Crystal record: Cd8Te3Se4S (Cm)

Cd8Te3Se4S was built from MgSe (P63mc) by making a 1 + 1 superlattice of Se and S (11-20) planes, then replacing Mg by Cd, then replacing 75% of the S by Te in an ordered pattern.

We optimised the atoms and lattice with plane-wave HSE06 in VASP, keeping the symmetry. For comparison we relaxed it with r2SCAN (VASP).

Computing times, on virtual CPUs of a shared Intel Xeon server
Method | k-points | One run
HSE06 (VASP) | 2×2×2 | 5.9 min on 12 CPUs
r2SCAN (VASP) | 4×4×4 | 4 min on 8 CPUs
mTASK (VASP) | 4×4×4 | 5.8 min on 4 CPUs
HSE12 (VASP) | 2×2×2 | 4.1 min on 16 CPUs
One run is the wall time to compute the 16-atom cell from scratch, at fixed geometry with those k-points, plus any analysis of its bands, orbitals and charges, which differs between methods. Semilocal runs correct the energies, forces and stresses of HSE06 (VASP) for a coarse k-mesh, and a single run's time leaves them out.

Spin-orbit coupling is left out of the properties listed below, though the crystal holds Te. The formation energy's elemental references include the S8 molecule. The HSE06 k-mesh is coarse, which can put its gap about 0.05 eV off.

Band gap (eV): HSE06 gives 1.33, r2SCAN gives 0.90
Formation energy (eV/atom): HSE06 gives −0.670, r2SCAN gives −0.668
Volume per atom (Å³): HSE06 gives 30.82, r2SCAN gives 30.73

In HSE06 the gap is direct in this ordered cell; the valence edge is mainly Te p and Se p. mTASK in the program VASP disagrees on the band gap, giving 1.96 eV. Local-orbital PBEsol in the program GPAW disagrees on the band gap, giving 0.36 eV.

At 0 K, the machine-learned potential SevenNet-l3i5 finds no imaginary vibration at the zone centre. Its HSE06 energy of mixing from Cd2SeS and Cd2TeSe in the Pmc21 structure is +11 meV/atom.

data_Cd8Te3Se4S
_symmetry_space_group_name_H-M 'Cm'
_symmetry_Int_Tables_number 8
_cell_length_a 14.484
_cell_length_b 8.869
_cell_length_c 10.554
_cell_angle_alpha 90
_cell_angle_beta 133.33
_cell_angle_gamma 90
loop_
_atom_site_label
_atom_site_fract_x
_atom_site_fract_y
_atom_site_fract_z
Cd1 0.6643 0 0.3214
Cd2 0.185 0 0.3429
Cd3 0.4138 0.2359 0.8346
Cd4 0.0928 0 0.6783
Cd5 0.5807 0 0.6809
Cd6 0.3216 0.2526 0.1534
Te1 0.9852 0 0.3337
Te2 0.4757 0 0.3357
Se1 0.2273 0.2517 0.8319
Te3 0.8956 0 0.6704
S1 0.3971 0 0.6729
Se2 0.1422 0.2505 0.1621